Orthorhombic RuMoCu2 from first principles

This crystal was derived from WMoCu2 (Pmm2; itself made from WIr by substitution) by replacing W by Ru.

Structure relaxed by r2SCAN in the program VASP. Relaxed separately: PBE (VASP) and the machine-learned potential PET-OMat-S.

Computing times, on virtual CPUs of a shared server
Method | k-points | One run
r2SCAN (VASP) | 15×9×9 | not given
r2SCAN (GPAW) | 15×9×9 | 2.1 min on 8 CPUs
PBE (VASP) | 15×9×9 | not given
PET-OMat-S | n/a | under 1 s on 1 CPU
One run is the wall time to compute the 4-atom cell from scratch, at fixed geometry with those k-points, plus any analysis of its bands, orbitals and charges, which differs between methods.

The density of states is a broadened average over interpolated bands, and can be 20% or more from the value at the Fermi level itself. In a related crystal, the mean Fermi velocity still moved on a denser k-mesh. The Fermi velocity is from interpolated bands, which at times puts it 10 to 20% too low.

Property | r2SCAN | PBE | PET-OMat-S
Formation energy (eV/atom) | 0.237 | 0.228 | 0.225
Volume per atom (Å³) | 13.26 | 13.57 | 13.45
Bulk modulus (GPa) | n/a | n/a | 195
Density of states at E_F (states/eV per atom) | 0.87 | 0.95 | n/a
Mean Fermi velocity (10⁵ m/s) | 3.2 | 3.0 | n/a

It has no band gap in r2SCAN, and the states at the Fermi level are mainly Ru d, Mo d and Cu d.

At 0 K, PET-OMat-S finds no imaginary vibration in a supercell of 64 atoms. In r2SCAN it is unstable against its elements.

data_RuMoCu2
_symmetry_space_group_name_H-M 'Pmm2'
_symmetry_Int_Tables_number 25
_cell_length_a 2.735
_cell_length_b 4.226
_cell_length_c 4.589
_cell_angle_alpha 90
_cell_angle_beta 90
_cell_angle_gamma 90
loop_
_atom_site_label
_atom_site_fract_x
_atom_site_fract_y
_atom_site_fract_z
Cu1 0.5 0 0.6404
Cu2 0.5 0.5 0.3605
Mo1 0 0 0.143
Ru1 0 0.5 0.8562